Relaxed structures: Nb2PdSi2

Films of Nb2PdSi2 with (100) faces were cut to different thicknesses. Each has the bulk's composition, and bare surfaces. Indices refer to the conventional cell of the ordered crystal (P4/mbm). The in-plane lattice was held at the bulk's, and all atoms relaxed.

The (100) surface of Nb2PdSi2 (P4/mbm), 9.6 Å film, relaxed in r2SCAN:
15
Lattice="6.414 0 0 0 3.679 0 0 0 21.5733" pbc="T T F"
Nb 4.281 0 6.673
Si 2.358 1.839 6.662
Pd 0.09 1.839 7.688
Si 4.06 1.839 8.37
Nb 2.139 0 8.671
Nb 5.28 0 9.694
Si 0.839 1.839 9.981
Pd 3.207 1.839 10.787
Si 5.575 1.839 11.593
Nb 1.134 0 11.879
Nb 4.275 0 12.903
Si 2.354 1.839 13.203
Pd 6.324 1.839 13.885
Nb 2.133 0 14.9
Si 4.056 1.839 14.911

The (100) surface of Nb2PdSi2 (P4/mbm), 9.6 Å film, relaxed in PBEsol:
15
Lattice="6.3773 0 0 0 3.6673 0 0 0 21.5733" pbc="T T F"
Nb 4.287 0 6.712
Si 2.344 1.834 6.681
Pd 0.071 1.834 7.693
Si 4.018 1.834 8.4
Nb 2.111 0 8.686
Nb 5.26 0 9.686
Si 0.835 1.834 9.979
Pd 3.189 1.834 10.787
Si 5.543 1.834 11.594
Nb 1.117 0 11.887
Nb 4.266 0 12.887
Si 2.359 1.834 13.174
Pd 6.306 1.834 13.88
Nb 2.091 0 14.861
Si 4.034 1.834 14.892

The (100) surface of Nb2PdSi2 (P4/mbm), 15.9 Å film, relaxed in r2SCAN:
25
Lattice="6.414 0 0 0 3.679 0 0 0 27.9506" pbc="T T F"
Si 2.363 1.839 6.642
Nb 4.297 0 6.655
Pd 0.102 1.839 7.66
Si 4.074 1.839 8.342
Nb 2.134 0 8.649
Nb 5.3 0 9.673
Si 0.841 1.839 9.961
Pd 3.217 1.839 10.748
Si 5.584 1.839 11.595
Nb 1.108 0 11.875
Nb 4.311 0 12.877
Si 2.388 1.839 13.14
Pd 0 1.839 13.975
Si 4.026 1.839 14.811
Nb 2.103 0 15.073
Nb 5.306 0 16.075
Si 0.83 1.839 16.356
Pd 3.198 1.839 17.203
Si 5.573 1.839 17.989
Nb 1.114 0 18.278
Nb 4.28 0 19.302
Si 2.34 1.839 19.608
Pd 6.312 1.839 20.29
Nb 2.117 0 21.296
Si 4.051 1.839 21.309

The (100) surface of Nb2PdSi2 (P4/mbm), 15.9 Å film, relaxed in PBEsol:
25
Lattice="6.3773 0 0 0 3.6673 0 0 0 27.9506" pbc="T T F"
Nb 4.286 0 6.71
Si 2.347 1.834 6.678
Pd 0.084 1.834 7.693
Si 4.037 1.834 8.392
Nb 2.114 0 8.677
Nb 5.277 0 9.695
Si 0.84 1.834 9.981
Pd 3.197 1.834 10.767
Si 5.548 1.834 11.613
Nb 1.098 0 11.886
Nb 4.281 0 12.882
Si 2.368 1.834 13.142
Pd 0 1.834 13.975
Si 4.009 1.834 14.808
Nb 2.096 0 15.068
Nb 5.28 0 16.064
Si 0.829 1.834 16.338
Pd 3.18 1.834 17.184
Si 5.538 1.834 17.97
Nb 1.101 0 18.256
Nb 4.264 0 19.273
Si 2.34 1.834 19.558
Pd 6.294 1.834 20.257
Nb 2.091 0 21.241
Si 4.031 1.834 21.272

The (100) surface of Nb2PdSi2 (P4/mbm), 19.1 Å film, relaxed in r2SCAN:
30
Lattice="6.414 0 0 0 3.679 0 0 0 31.1392" pbc="T T F"
Nb 4.275 0 6.636
Si 2.35 1.839 6.629
Pd 0.092 1.839 7.656
Si 4.07 1.839 8.327
Nb 2.128 0 8.632
Nb 5.285 0 9.671
Si 0.833 1.839 9.952
Pd 3.205 1.839 10.733
Si 5.575 1.839 11.584
Nb 1.105 0 11.861
Nb 4.294 0 12.859
Si 2.375 1.839 13.134
Pd 6.401 1.839 13.962
Si 4.023 1.839 14.797
Nb 2.095 0 15.071
Nb 5.302 0 16.068
Si 0.816 1.839 16.342
Pd 3.194 1.839 17.178
Si 5.582 1.839 18.006
Nb 1.087 0 18.28
Nb 4.312 0 19.279
Si 2.368 1.839 19.555
Pd 6.412 1.839 20.406
Si 4.041 1.839 21.188
Nb 2.078 0 21.468
Nb 5.335 0 22.507
Si 0.863 1.839 22.812
Pd 3.299 1.839 23.484
Nb 1.068 0 24.503
Si 5.557 1.839 24.511

The (100) surface of Nb2PdSi2 (P4/mbm), 19.1 Å film, relaxed in PBEsol:
30
Lattice="6.3773 0 0 0 3.6673 0 0 0 31.1392" pbc="T T F"
Nb 4.274 0 6.705
Si 2.335 1.834 6.678
Pd 0.074 1.834 7.697
Si 4.03 1.834 8.389
Nb 2.108 0 8.677
Nb 5.263 0 9.7
Si 0.832 1.834 9.981
Pd 3.189 1.834 10.766
Si 5.541 1.834 11.613
Nb 1.095 0 11.883
Nb 4.269 0 12.879
Si 2.358 1.834 13.145
Pd 6.367 1.834 13.974
Si 4.006 1.834 14.804
Nb 2.088 0 15.072
Nb 5.277 0 16.068
Si 0.818 1.834 16.335
Pd 3.179 1.834 17.165
Si 5.547 1.834 17.994
Nb 1.08 0 18.261
Nb 4.283 0 19.256
Si 2.352 1.834 19.527
Pd 0 1.834 20.373
Si 4.02 1.834 21.159
Nb 2.075 0 21.439
Nb 5.297 0 22.463
Si 0.842 1.834 22.75
Pd 3.263 1.834 23.443
Nb 1.085 0 24.434
Si 5.524 1.834 24.461
